Tetragonal Sc4HfCd from first principles

Sc4HfCd was modelled from Sc4HfAg (P4/mmm) by replacing Ag by Cd.

r2SCAN: meta-GGA DFT (our DFT code), gave the structure
PBEsol: plane-wave DFT (our DFT code), relaxed for itself

Computing times, on virtual CPUs of a shared AMD EPYC server
Method | k-points | One run
r2SCAN (our DFT code) | 11×11×3 | 29 s on 1 CPU
PBEsol (our DFT code) | 11×11×3 | 27 s on 1 CPU
r2SCAN+rVV10 (VASP) | 11×11×3 | not given
HSE06 (our DFT code) | 9×9×3 | 41 s on 4 CPUs
HISS (our DFT code) | 9×9×3 | 33 s on 4 CPUs
One run is the wall time to compute the 6-atom cell from scratch, at fixed geometry with those k-points, plus any analysis of its bands, orbitals and charges, which differs between methods.

The plasma energy is the unscreened one, from the bands' slopes on the Fermi surface, which was sampled on a fine grid of its own, and not on the k-mesh. It is not the plasmon's energy, which is shifted by transitions between bands. Among metals that have been measured, Drude fits to optical data mostly come within 10% of such values for simple and noble metals. They are up to about 40% lower for transition metals and their compounds, and lower still for strongly correlated ones. The mean over directions is a root mean square, and can be far from the value in any one direction: here the values in the basal plane and along c differ by a factor of up to 1.9. Spin-orbit coupling can matter with Hf: in tests on metals with 5d elements, it lowered the plasma energy by 5% typically and 17% at most. The resistivity is only the part that phonons cause in a perfect, ordered crystal, by the Boltzmann equation with harmonic phonons and no thermal expansion. In tests, half of 74 compounds measured 1.1 to 2 times r2SCAN's value, or 1.2 to 2.1 times PBEsol's, in part from their defects. A quarter measured more, carbides often several times as much, and a few about a third less than was computed. Spin-orbit coupling is left out, and can matter with Hf: in tests with Ta, W, Re, Ir and Pt, leaving it out put the resistivity 4 to 36% low. With a mean free path under about 3 nm a real metal's resistivity begins to saturate. That is left out, and may be why PBEsol puts titanium's and vanadium's about 25% high. Vanadium's is 60% high in r2SCAN, which makes its coupling too strong. The mean over directions is the inverse of the mean conductivity, and is near a polycrystal's value.

data_Sc4HfCd
_symmetry_space_group_name_H-M 'P4/mmm'
_symmetry_Int_Tables_number 123
_cell_length_a 3.218
_cell_length_b 3.218
_cell_length_c 13.545
_cell_angle_alpha 90
_cell_angle_beta 90
_cell_angle_gamma 90
loop_
_atom_site_label
_atom_site_fract_x
_atom_site_fract_y
_atom_site_fract_z
Sc1 0 0 0.3466
Sc2 0.5 0.5 0.1645
Cd1 0.5 0.5 0.5
Hf1 0 0 0

Property | Method and value
Formation energy (eV/atom) | r2SCAN gives −0.065, PBEsol gives −0.071
Volume per atom (Å³) | r2SCAN gives 23.38, PBEsol gives 22.33
Resistivity from phonons at 300 K (mean over directions), in μΩ cm | r2SCAN gives 90, PBEsol gives 76
Drude plasma energy (mean over directions), in eV | r2SCAN gives 3.12, PBEsol gives 3.09

It has no band gap in r2SCAN, and the states at the Fermi level are mainly Sc d. It has none in HSE06 or HISS either.

At 0 K, r2SCAN finds no imaginary vibration in a supercell of 192 atoms.